In2AlGaN3Sb (Pm)

In2AlGaN3Sb was derived from In2Ga2N3Sb (Pm; itself made from GaN by substitution) by replacing 50% of the Ga by Al in an ordered pattern.

Structure relaxed by r2SCAN in our DFT code. Relaxed separately: the hybrid HSE06 (our DFT code) and PBEsol (our DFT code).

Computing times, on virtual CPUs of a shared Intel Xeon server
Method | k-points | One run
r2SCAN (our DFT code) | 7×11×6 | 4.6 min on 1 CPU
PBEsol (our DFT code) | 7×11×6 | 2.2 min on 1 CPU
r2SCAN+SOC (our DFT code) | 7×11×6 | 4.5 min on 2 CPUs
HSE06 (our DFT code) | 6×9×5 | 2.8 min on 4 CPUs
HISS (our DFT code) | 6×9×5 | 2.9 min on 4 CPUs
One run is the wall time to compute the 8-atom cell from scratch, at fixed geometry with those k-points, plus any analysis of its bands, orbitals and charges, which differs between methods.

HSE06 tends to make a metal's bands too wide and its moments too large, so a GGA is often nearer to measurement. The density of states is a broadened average over interpolated bands, and can be 20% or more from the value at the Fermi level itself.

The crystal is monoclinic (Pm). Its primitive cell in JSON:
{"lattice_angstrom": [[5.9217, 0.0, -0.0044], [0.0, 3.5558, 0.0], [-0.0039, 0.0, 6.4153]], "species": ["N", "N", "N", "Al", "Ga", "In", "In", "Sb"], "fractional": [[0.1517, 0.5, 0.138], [0.5887, 0.5, 0.8395], [0.1334, 0.0, 0.6844], [0.4613, 0.5, 0.1027], [0.4643, 0.0, 0.7196], [0.9765, 0.5, 0.8327], [0.0919, 0.0, 0.3346], [0.6323, 0.0, 0.3484]]}

Property | r2SCAN | HSE06 | PBEsol
Formation energy (eV/atom) | −0.181 | −0.069 | −0.103
Volume per atom (Å³) | 16.89 | 16.79 | 16.75
Bulk modulus (GPa) | n/a | n/a | 104
Density of states within 0.4 eV of E_F (states/eV per atom) | 0.12 | 0.09 | 0.16
Shear modulus (GPa) | n/a | n/a | 40

It has no band gap in r2SCAN. It has none in HSE06 or HISS either. SOGGA11 in the program VASP disagrees on the formation energy, giving 0.053 eV/atom.

At 0 K, r2SCAN finds no imaginary vibration at the zone centre. Its r2SCAN energy of mixing from In2Ga2N3Sb and In2Al2N3Sb in the Pm structure is +14 meV/atom.